Crystal record: LaMnFeSn2 (I-4m2)

LaMnFeSn2 was built from LaMnFeSi2 (I-4m2) by replacing Si by Sn.

We optimised the atoms and lattice with plane-wave r2SCAN in our DFT code, keeping the symmetry. For comparison we relaxed it with the hybrid HSE03 (our DFT code) and PBEsol (our DFT code).

Computing times, on virtual CPUs of a shared Intel Xeon server
Method | k-points | One run
r2SCAN (our DFT code) | 9×9×9 | 3.4 min on 4 CPUs
PBEsol (our DFT code) | 9×9×9 | 3.1 min on 2 CPUs
LAK (VASP) | 9×9×9 | not given
MS1 (VASP) | 9×9×9 | not given
HSE03 (our DFT code) | 7×7×7 | 4.1 min on 8 CPUs
PBEsol+DMFT (w2dynamics) | 8×8×8 | not given
One run is the wall time to compute the 5-atom cell from scratch, at fixed geometry with those k-points, plus any analysis of its bands, orbitals and charges, which differs between methods. DMFT's k-points and times are for primitive cells, which can have fewer atoms, and one run covers its bands and all the iterations of its loop.

A machine-learned potential finds that this structure, once disturbed, distorts and gains at least 17 meV per atom. r2SCAN tends to overstate a metal's moments. The formation energy's elemental references include antiferromagnetic fcc Mn. HSE03 tends to make a metal's bands too wide and its moments too large, so a GGA is often nearer to measurement. HSE03 is the screened hybrid HSE with about the range that was first printed for it, which is shorter than HSE06's. The density of states is a broadened average over interpolated bands, and can be 20% or more from the value at the Fermi level itself. Bulk LaMnFeSn2 was computed with parallel spins. At its relaxed geometry under PBEsol, the lower of two antiparallel starts ends about 25 meV per magnetic atom lower, so the moment, gap and stability given are not the ground state's. That test may not hold for r2SCAN, which finds much larger moments.

The crystal is tetragonal (I-4m2). Its primitive cell in fractional coordinates:
a, b, c = 4.4, 4.4, 6.715 Å; α, β, γ = 109.13°, 70.87°, 90°
Sn 0.3789 0.6211 0.2422
Sn 0.6211 0.3789 0.7578
Mn 0.25 0.25 0.5
Fe 0.75 0.75 0.5
La 0 0 0

Property | Method and value
Formation energy (eV/atom) | r2SCAN gives −0.330, PBEsol gives −0.186
Spin moment per atom (μB) | r2SCAN gives 1.33, HSE03 gives 1.42, PBEsol gives 1.08
Volume per atom (Å³) | r2SCAN gives 23.04, HSE03 gives 23.77, PBEsol gives 21.39
Density of states at E_F (states/eV per atom) | r2SCAN gives 0.55, HSE03 gives 0.35, PBEsol gives 1.06
Highest phonon at Γ (cm⁻¹) | r2SCAN gives 205

It has no band gap in r2SCAN. It has none in HSE03 either. Dynamical mean-field theory (PBEsol+DMFT in w2dynamics; U = 6.6 eV and J = 0.82 eV on Fe d; U = 6 eV and J = 0.76 eV on Mn d; no 4f states) describes the paramagnet at 600 K. Such results depend on U and J. The paramagnet is a bad metal, in which d electrons of Mn scatter too strongly to form quasiparticles, so it has no mass enhancement. It has unscreened d moments of up to 3.6 μB.

At 0 K, r2SCAN finds it unstable in this magnetic order.